Crystal record: Nd3Mn4Ga4 (I-43m)

The starting structure is that of Ca3Ni4Ga4 (I-43m), with Ca replaced by Nd, and Ni replaced by Mn.

Method
VASP relaxed the atoms and the lattice in PBE, with PBE PAW potentials (Mn_pv, Ga_d, Nd_3), a 520 eV cutoff, Gaussian smearing of 0.1 eV and 5×5×5 k-points along the computed cell's own vectors. The spins are collinear and spin–orbit coupling is left out, so no moment has an orbital part. An atom's moment is the part within a sphere round it, so the atoms' moments needn't add up to the cell's. In a test, such moments on V to Ni lay typically 0.2 to 0.4 μB from measured ordered moments. In a test, a search of spin orders like the one below ended with antiparallel spins for three in four known antiferromagnets, and with parallel ones for seven in eight ferromagnets.

Computing times, on virtual CPUs of a shared Intel Xeon server
Method | k-points | Work | Runs | Total CPU time
PBE (VASP) | 5×5×5 | 1 cell of 11 atoms, relaxed | 7 | 4.1 h
A total includes any relaxation, mostly from another method's geometry, and further runs for band edges, spin states, other properties or references, whose cells and meshes can differ.

The 4f electrons of Nd are frozen in the core, as in Nd³⁺, so no computed moment includes theirs. By Hund's rules the free ion has 3.27 μB, from spin and orbit together, and a crystal's field can lower that. The PBE formation energy is against the pure elements, each relaxed by the same method, and has no fitted corrections. In a test on known compounds, such values lay typically 0.05 eV per atom from measured enthalpies, and over 0.18 in one case of ten. It doesn't show whether the crystal is stable against other compounds.

Results
Net spin moment of the 11-atom cell, without the 4f electrons of Nd: PBE gives 10.35 μB
Formation energy: PBE gives −0.258 eV/atom
Volume: PBE gives 20.32 Å³ per atom

In PBE the state given has parallel spins, and no gap or one of under 0.1 eV. Its spins started with sizes of 4 μB on Mn. The crystal was first relaxed from a start with parallel spins, and two other patterns of signs were then tried at that geometry. The first state is the one given. The nearest other had antiparallel spins that cancel, and lay 58 meV per atom of Mn above it. An order that wasn't tried may lie lower. The relaxation kept the symmetry of the atoms and their starting spins. Any distortions of under 0.02 Å were then averaged out.

Structure
The crystal is cubic (I-43m). Its 11-atom cell in JSON:
{"lattice_angstrom": [[-3.8228, 3.8228, 3.8228], [3.8228, -3.8228, 3.8228], [3.8228, 3.8228, -3.8228]], "species": ["Mn", "Mn", "Mn", "Mn", "Ga", "Ga", "Ga", "Ga", "Nd", "Nd", "Nd"], "fractional": [[0.2359, 0.0, 0.0], [0.0, 0.0, 0.2359], [0.0, 0.2359, 0.0], [0.7641, 0.7641, 0.7641], [0.0, 0.6074, 0.0], [0.0, 0.0, 0.6074], [0.3926, 0.3926, 0.3926], [0.6074, 0.0, 0.0], [0.5, 0.5, 0.0], [0.0, 0.5, 0.5], [0.5, 0.0, 0.5]]}

Spin moments in μB, without the 4f electrons of Nd, in the same order of atoms:
PBE: 2.63 2.63 2.63 2.63 −0.06 −0.06 −0.06 −0.06 −0.08 −0.08 −0.08